Relaxed structures: Nb3Ir

In Nb3Ir, every Nb atom was replaced by V or Mo. Each began in the structure of Nb3Ir, and the atoms and the lattice relaxed within its symmetry.

Mo3Ir (Pm-3n), held on the lattice of Nb3Ir, relaxed in PBEsol (our DFT code):
{"group": "Pm-3n", "cell": {"a": 5.111}, "sites": [["Ir", "2a", 0, 0, 0], ["Mo", "6c", 0, 0.5, 0.25]]}

Mo3Ir (Pm-3n), held on the lattice of Nb3Ir, relaxed in LDA (Quantum ESPRESSO):
{"group": "Pm-3n", "cell": {"a": 5.078}, "sites": [["Ir", "2a", 0, 0, 0], ["Mo", "6c", 0, 0.5, 0.25]]}

Mo3Ir (Pm-3n), held on the lattice of Nb3Ir, relaxed in r2SCAN (our DFT code):
{"group": "Pm-3n", "cell": {"a": 5.149}, "sites": [["Ir", "2a", 0, 0, 0], ["Mo", "6c", 0, 0.5, 0.25]]}
